Relaxed structures: SiSn

Films of SiSn with (001) faces were cut to different thicknesses. Hydrogen caps every broken bond. The in-plane lattice was held at the bulk's, and all atoms relaxed.

SiSn (P4322), relaxed in HSE06 (VASP):
{"group": "P4_322", "cell": {"a": 6.005, "c": 5.949}, "sites": [["Si", "4a", 0, 0.2265, 0], ["Sn", "4b", 0.2282, 0.5, 0.75]]}

SiSn (P4322), relaxed in r2SCAN (VASP):
{"group": "P4_322", "cell": {"a": 6.014, "c": 5.959}, "sites": [["Si", "4a", 0, 0.2261, 0], ["Sn", "4b", 0.228, 0.5, 0.75]]}

The (001) surface of SiSn (P4322), 4.5 Å film, hydrogen-capped, relaxed in HSE06 (VASP):
14
Lattice="6.0046 0 0 0 6.0046 0 0 0 17.9661" pbc="T T F"
H 3.884 1.812 5.991
H 0.403 4.858 6.344
H 2.164 5.951 6.993
Sn 3.266 1.18 7.452
H 4.888 3.427 7.469
Si 0.017 4.367 7.69
Si 4.977 0 8.983
Sn 1.786 3.002 8.983
Si 0.017 1.638 10.276
H 4.888 2.578 10.497
Sn 3.266 4.824 10.514
H 2.164 0.053 10.973
H 0.403 1.147 11.622
H 3.884 4.193 11.975

The (001) surface of SiSn (P4322), 4.5 Å film, hydrogen-capped, relaxed in PBEsol (GPAW):
14
Lattice="5.9924 0 0 0 5.9924 0 0 0 17.9661" pbc="T T F"
H 3.823 1.739 5.966
H 0.398 4.805 6.31
H 2.126 5.883 7.131
Sn 3.271 1.147 7.481
H 4.879 3.372 7.515
Si 0.045 4.331 7.69
Si 5.021 0 8.983
Sn 1.83 2.996 8.983
Si 0.045 1.662 10.276
H 4.879 2.621 10.451
Sn 3.271 4.845 10.485
H 2.126 0.11 10.835
H 0.398 1.187 11.656
H 3.823 4.254 12

The (001) surface of SiSn (P4322), 4.5 Å film, hydrogen-capped, relaxed in r2SCAN (VASP):
14
Lattice="6.0136 0 0 0 6.0136 0 0 0 17.9661" pbc="T T F"
H 3.879 1.791 5.978
H 0.383 4.838 6.331
H 2.179 5.941 7.02
Sn 3.279 1.176 7.458
H 4.894 3.424 7.499
Si 0.017 4.366 7.688
Si 5.005 0 8.983
Sn 1.794 3.007 8.983
Si 0.017 1.648 10.278
H 4.894 2.59 10.467
Sn 3.279 4.838 10.508
H 2.179 0.073 10.946
H 0.383 1.175 11.635
H 3.879 4.223 11.988

The (001) surface of SiSn (P4322), 5.9 Å film, hydrogen-capped, relaxed in HSE06 (VASP):
16
Lattice="6.0046 0 0 0 6.0046 0 0 0 19.4504" pbc="T T F"
H 3.734 1.811 6.016
H 0.104 5.024 6.399
H 1.993 5.922 6.918
H 4.506 3.556 7.347
Sn 2.992 1.213 7.435
Si 5.638 4.458 7.688
Sn 1.395 3.001 8.892
Si 4.601 0.027 9.074
Si 5.977 1.403 10.376
Sn 3.003 4.609 10.558
Si 1.547 0.367 11.762
Sn 4.791 3.013 12.016
H 2.448 1.498 12.103
H 0.083 4.012 12.532
H 0.981 5.901 13.051
H 4.193 2.27 13.435

The (001) surface of SiSn (P4322), 5.9 Å film, hydrogen-capped, relaxed in PBEsol (GPAW):
16
Lattice="5.9924 0 0 0 5.9924 0 0 0 19.4504" pbc="T T F"
H 3.655 1.746 5.99
H 0.074 4.973 6.366
H 1.915 5.866 7.032
H 4.461 3.496 7.383
Sn 2.958 1.189 7.46
Si 5.611 4.424 7.688
Sn 1.394 2.997 8.898
Si 4.594 0.022 9.074
Si 5.971 1.398 10.377
Sn 2.995 4.598 10.553
Si 1.569 0.381 11.762
Sn 4.804 3.035 11.99
H 2.497 1.531 12.067
H 0.127 4.077 12.418
H 1.019 5.918 13.085
H 4.247 2.337 13.46

The (001) surface of SiSn (P4322), 5.9 Å film, hydrogen-capped, relaxed in r2SCAN (VASP):
16
Lattice="6.0136 0 0 0 6.0136 0 0 0 19.4504" pbc="T T F"
H 3.719 1.783 5.996
H 0.065 5.005 6.385
H 1.996 5.906 6.945
Sn 2.991 1.208 7.436
H 4.493 3.553 7.383
Si 5.631 4.458 7.689
Sn 1.392 3.007 8.89
Si 4.611 0.029 9.074
Si 5.985 1.402 10.376
Sn 3.006 4.621 10.561
Si 1.556 0.382 11.761
Sn 4.806 3.023 12.014
H 2.461 1.52 12.068
H 0.107 4.017 12.506
H 1.008 5.948 13.065
H 4.231 2.295 13.454

The (001) surface of SiSn (P4322), 7.4 Å film, hydrogen-capped, relaxed in HSE06 (VASP):
18
Lattice="6.0046 0 0 0 6.0046 0 0 0 20.9347" pbc="T T F"
H 3.731 2.053 5.993
H 0.127 5.225 6.429
H 2.082 0.081 6.921
Sn 3.026 1.427 7.42
H 4.469 3.828 7.386
Si 5.643 4.679 7.72
Sn 1.406 3.19 8.885
Si 4.66 0.306 9.087
Si 0 1.665 10.467
Sn 3.002 4.868 10.467
Si 1.345 0.306 11.848
Sn 4.598 3.19 12.049
Si 0.362 4.679 13.215
Sn 2.979 1.427 13.514
H 1.536 3.828 13.549
H 3.923 0.081 14.013
H 5.878 5.225 14.506
H 2.273 2.053 14.941

The (001) surface of SiSn (P4322), 7.4 Å film, hydrogen-capped, relaxed in PBEsol (GPAW):
18
Lattice="5.9924 0 0 0 5.9924 0 0 0 20.9347" pbc="T T F"
H 3.651 2.008 5.967
H 0.086 5.192 6.394
H 2.001 0.063 7.039
Sn 2.99 1.428 7.446
H 4.419 3.792 7.436
Si 5.615 4.67 7.725
Sn 1.414 3.22 8.893
Si 4.659 0.335 9.085
Si 0 1.704 10.467
Sn 2.996 4.899 10.467
Si 1.334 0.335 11.85
Sn 4.579 3.22 12.041
Si 0.377 4.67 13.209
Sn 3.002 1.428 13.489
H 1.573 3.792 13.498
H 3.991 0.063 13.896
H 5.907 5.192 14.541
H 2.342 2.008 14.967

The (001) surface of SiSn (P4322), 7.4 Å film, hydrogen-capped, relaxed in r2SCAN (VASP):
18
Lattice="6.0136 0 0 0 6.0136 0 0 0 20.9347" pbc="T T F"
H 3.733 2.041 5.979
H 0.096 5.221 6.414
H 2.098 0.069 6.93
Sn 3.03 1.432 7.418
H 4.46 3.84 7.411
Si 5.64 4.691 7.719
Sn 1.405 3.203 8.879
Si 4.671 0.317 9.087
Si 0 1.676 10.467
Sn 3.007 4.885 10.467
Si 1.343 0.317 11.848
Sn 4.609 3.203 12.056
Si 0.373 4.691 13.216
Sn 2.983 1.432 13.517
H 1.553 3.84 13.524
H 3.916 0.069 14.005
H 5.917 5.221 14.52
H 2.28 2.041 14.955

The (001) surface of SiSn (P4322), 8.9 Å film, hydrogen-capped, relaxed in HSE06 (VASP):
20
Lattice="6.0046 0 0 0 6.0046 0 0 0 22.4191" pbc="T T F"
H 3.966 2.024 5.989
H 0.323 5.204 6.46
H 2.324 0.038 6.907
Sn 3.249 1.398 7.41
H 4.634 3.814 7.368
Si 5.815 4.639 7.734
Sn 1.585 3.13 8.867
Si 4.848 0.271 9.11
Si 0.244 1.583 10.488
Sn 3.166 4.818 10.451
Si 1.583 0.244 11.931
Sn 4.818 3.166 11.968
Si 0.271 4.848 13.309
Sn 3.13 1.585 13.552
Si 4.639 5.815 14.685
Sn 1.398 3.249 15.009
H 3.814 4.634 15.052
H 0.038 2.324 15.512
H 5.204 0.323 15.959
H 2.024 3.966 16.43

The (001) surface of SiSn (P4322), 8.9 Å film, hydrogen-capped, relaxed in PBEsol (GPAW):
20
Lattice="5.9924 0 0 0 5.9924 0 0 0 22.4191" pbc="T T F"
H 3.918 1.979 5.967
H 0.303 5.173 6.427
H 2.27 0.021 7.016
Sn 3.238 1.398 7.436
H 4.604 3.775 7.42
Si 5.807 4.631 7.741
Sn 1.611 3.157 8.874
Si 4.866 0.297 9.114
Si 0.275 1.612 10.488
Sn 3.187 4.835 10.454
Si 1.612 0.275 11.931
Sn 4.835 3.187 11.965
Si 0.297 4.866 13.305
Sn 3.157 1.611 13.545
Si 4.631 5.807 14.678
Sn 1.398 3.238 14.983
H 3.775 4.604 15
H 0.021 2.27 15.403
H 5.173 0.303 15.992
H 1.979 3.918 16.452

The (001) surface of SiSn (P4322), 8.9 Å film, hydrogen-capped, relaxed in r2SCAN (VASP):
20
Lattice="6.0136 0 0 0 6.0136 0 0 0 22.4191" pbc="T T F"
H 3.974 2.008 5.974
H 0.301 5.202 6.446
H 2.346 0.023 6.92
Sn 3.26 1.4 7.409
H 4.63 3.826 7.388
Si 5.818 4.65 7.732
Sn 1.588 3.141 8.859
Si 4.865 0.279 9.112
Sn 3.175 4.83 10.449
Si 0.252 1.591 10.488
Si 1.591 0.252 11.931
Sn 4.83 3.175 11.97
Si 0.279 4.865 13.307
Sn 3.141 1.588 13.56
Si 4.65 5.818 14.687
Sn 1.4 3.26 15.01
H 3.826 4.63 15.031
H 0.023 2.346 15.499
H 5.202 0.301 15.973
H 2.008 3.974 16.445
